Relaxed structures: HfTiP

One point defect at a time was put into HfTiP: P vacancy (next to 3 Hf and 6 Ti); P vacancy (next to 6 Hf and 3 Ti); Ti vacancy. The perfect cell has 27 atoms. Its lattice was held, and the atoms relaxed.

A neutral P vacancy (next to 3 Hf and 6 Ti) in HfTiP (P31m), 27-atom cell, relaxed in r2SCAN:
{"group": "R3m", "cell": {"a": 11.731, "c": 10.868}, "sites": [["Hf", "9b", 0.0529, 0.5265, 0.6657], ["Hf", "9b", 0.0626, 0.5313, 0.9991], ["Hf", "9b", 0.0633, 0.5317, 0.3351], ["P", "3a", 0, 0, 0.3284], ["P", "3a", 0, 0, 0.671], ["P", "18c", 0.001, 0.3356, 0.1668], ["Ti", "9b", 0.1578, 0.0789, 0.8461], ["Ti", "9b", 0.1582, 0.0791, 0.1548], ["Ti", "9b", 0.1635, 0.0817, 0.4992]]}

A neutral P vacancy (next to 3 Hf and 6 Ti) in HfTiP (P31m), 27-atom cell, relaxed in PBEsol:
{"group": "R3m", "cell": {"a": 11.642, "c": 10.784}, "sites": [["Hf", "9b", 0.0526, 0.5263, 0.6657], ["Hf", "9b", 0.0617, 0.5308, 0.9992], ["Hf", "9b", 0.0626, 0.5313, 0.3351], ["P", "3a", 0, 0, 0.3285], ["P", "3a", 0, 0, 0.6709], ["P", "18c", 0.0007, 0.3353, 0.1668], ["Ti", "9b", 0.1587, 0.0793, 0.8456], ["Ti", "9b", 0.1591, 0.0796, 0.1552], ["Ti", "9b", 0.1639, 0.082, 0.4992]]}

A neutral P vacancy (next to 6 Hf and 3 Ti) in HfTiP (P31m), 27-atom cell, relaxed in r2SCAN:
{"group": "R3", "cell": {"a": 11.731, "c": 10.868}, "sites": [["Hf", "9b", 0.0623, 0.8653, 0.6676], ["Hf", "9b", 0.0628, 0.8618, 0.9953], ["Hf", "9b", 0.0632, 0.8623, 0.3374], ["P", "3a", 0, 0, 0.5012], ["P", "3a", 0, 0, 0.8325], ["P", "9b", 0.0009, 0.6672, 0.8332], ["P", "9b", 0.0015, 0.3343, 0.6667], ["Ti", "9b", 0.1645, 0.4142, 0.1659], ["Ti", "9b", 0.1654, 0.4161, 0.4997], ["Ti", "9b", 0.1731, 0.4282, 0.834]]}

A neutral P vacancy (next to 6 Hf and 3 Ti) in HfTiP (P31m), 27-atom cell, relaxed in PBEsol:
{"group": "R3", "cell": {"a": 11.642, "c": 10.784}, "sites": [["Hf", "9b", 0.0619, 0.8647, 0.6676], ["Hf", "9b", 0.0623, 0.8614, 0.995], ["Hf", "9b", 0.0628, 0.862, 0.3377], ["P", "3a", 0, 0, 0.5013], ["P", "3a", 0, 0, 0.8324], ["P", "9b", 0.0014, 0.6671, 0.8332], ["P", "9b", 0.0016, 0.3347, 0.6666], ["Ti", "9b", 0.1648, 0.4144, 0.1661], ["Ti", "9b", 0.1657, 0.4164, 0.4995], ["Ti", "9b", 0.1735, 0.429, 0.8341]]}

A neutral Ti vacancy in HfTiP (P31m), 27-atom cell, relaxed in r2SCAN:
26
Lattice="3.3866 -5.8657 3.6225 3.3866 5.8657 3.6225 -6.7731 0 3.6225" pbc="T T T"
P -0.119 0 0.074
Ti 0.827 -1.429 1.814
Ti 0.827 1.429 1.814
P -0.17 0 3.54
Hf 2.018 -3.473 3.614
Hf -1.378 -2.401 3.628
Hf -3.981 0 3.609
Hf 2.763 0 3.626
Hf -1.378 2.401 3.628
Hf 2.018 3.473 3.614
P 0.014 -3.909 5.428
P -3.376 -1.96 5.438
P 3.391 -1.978 5.438
Ti 0.844 -1.426 5.397
Ti 0.844 1.426 5.397
P -3.376 1.96 5.438
P 3.391 1.978 5.438
P 0.014 3.909 5.428
Ti -2.53 -4.429 5.469
Ti -1.674 0 5.487
Ti -2.53 4.429 5.469
P 0.056 0 7.241
Hf -1.359 -2.387 7.251
Hf 2.797 0 7.254
Hf -1.359 2.387 7.251
Ti -1.67 0 9.004

A neutral Ti vacancy in HfTiP (P31m), 27-atom cell, relaxed in PBEsol:
26
Lattice="3.3607 -5.8209 3.5948 3.3607 5.8209 3.5948 -6.7214 0 3.5948" pbc="T T T"
P -0.124 0 0.078
Ti 0.825 -1.424 1.8
Ti 0.825 1.424 1.8
P -0.178 0 3.507
Hf 1.998 -3.44 3.588
Hf -1.371 -2.392 3.598
Hf -3.936 0 3.582
Hf 2.745 0 3.598
Hf -1.371 2.392 3.598
Hf 1.998 3.44 3.588
Ti 0.837 -1.417 5.349
Ti 0.837 1.417 5.349
Ti -2.507 -4.396 5.433
P 0.014 -3.88 5.386
P 3.364 -1.96 5.397
P -3.349 -1.948 5.396
Ti -1.668 0 5.446
P -3.349 1.948 5.396
P 3.364 1.96 5.397
P 0.014 3.88 5.386
Ti -2.507 4.396 5.433
Hf -1.35 -2.374 7.196
P 0.059 0 7.186
Hf 2.786 0 7.199
Hf -1.35 2.374 7.196
Ti -1.661 0 8.934
